Tetragonal RbK2FeF5 from first principles

The starting structure is that of CsK2PdF5 (P4/mbm), with Pd replaced by Fe, and Cs replaced by Rb.

VASP relaxed the atoms and the lattice in PBE+U, with PBE PAW potentials (F, K_sv, Fe_pv, Rb_sv), a 520 eV cutoff, Gaussian smearing of 0.05 eV, U = 5.3 eV on Fe d and 3×3×4 k-points along the computed cell's own vectors. r2SCAN was run once at that geometry, with no U, from the same starting spins. The spins are collinear and spin–orbit coupling is left out, so no moment has an orbital part. An atom's moment is the part within a sphere round it, so the atoms' moments needn't add up to the cell's. In a test, such moments on V to Ni lay typically 0.2 to 0.4 μB from measured ordered moments. In a test, a search of spin orders like the one below ended with antiparallel spins for three in four known antiferromagnets, and with parallel ones for seven in eight ferromagnets.

Computing times, on virtual CPUs of a shared Intel Xeon server
Method | k-points | Work | Runs | Total CPU time
PBE+U (VASP) | 3×3×4 | 1 cell of 18 atoms, relaxed | 3 | 43 min
r2SCAN (VASP) | 3×3×4 | 1 cell of 18 atoms, fixed geometry | 1 | 41 min
A total includes any relaxation, mostly from another method's geometry, and further runs for band edges, spin states, other properties or references, whose cells and meshes can differ.

A machine-learned potential finds that the relaxed structure, once disturbed, distorts and gains about 9 meV per atom or more. The PBE+U formation energy is against the pure elements, each relaxed by the same method but with no U on Fe. It includes the fitted corrections of Wang et al. (2021) that the Materials Project uses: −0.462 eV for each F and −2.256 eV for each Fe. In a test on known compounds, such values lay typically 0.05 eV per atom from measured enthalpies, and over 0.18 in one case of ten. It doesn't show whether the crystal is stable against other compounds.

The crystal is tetragonal, P4/mbm (No. 127), with a = 7.309 Å, c = 6.404 Å. These and the sites are of the conventional cell, and the computed one has 18 atoms.

Element | Site | Position | Spin moment in PBE+U (μB) | Spin moment in r2SCAN (μB)
F | 8k | 0.1341, 0.3659, 0.2145 | 0.04 | 0.07
F | 2b | 0, 0, 1/2 | 0.00 | 0.00
K | 4h | 0.3212, 0.1788, 1/2 | 0.00 | 0.00
Fe | 2d | 0, 1/2, 0 | 3.76 | 3.69
Rb | 2a | 0, 0, 0 | 0.00 | 0.00

Property | Method and value
Net spin moment of the 18-atom cell | PBE+U gives 8.00 μB, r2SCAN gives 8.00 μB
Formation energy | PBE+U gives −2.801 eV/atom
Volume | PBE+U gives 19.01 Å³ per atom

In PBE+U the state given has parallel spins, and a gap at the computed k-points. Its spins started with sizes of 5 μB on Fe. The crystal was first relaxed from a start with parallel spins, and one other pattern of signs was then tried at that geometry. The first state is the one given. The other had antiparallel spins that cancel, and lay within 1 meV per atom of Fe of it, above or below. So small a difference leaves the true order open. The relaxation kept the symmetry of the atoms and their starting spins. Any distortions of under 0.02 Å were then averaged out.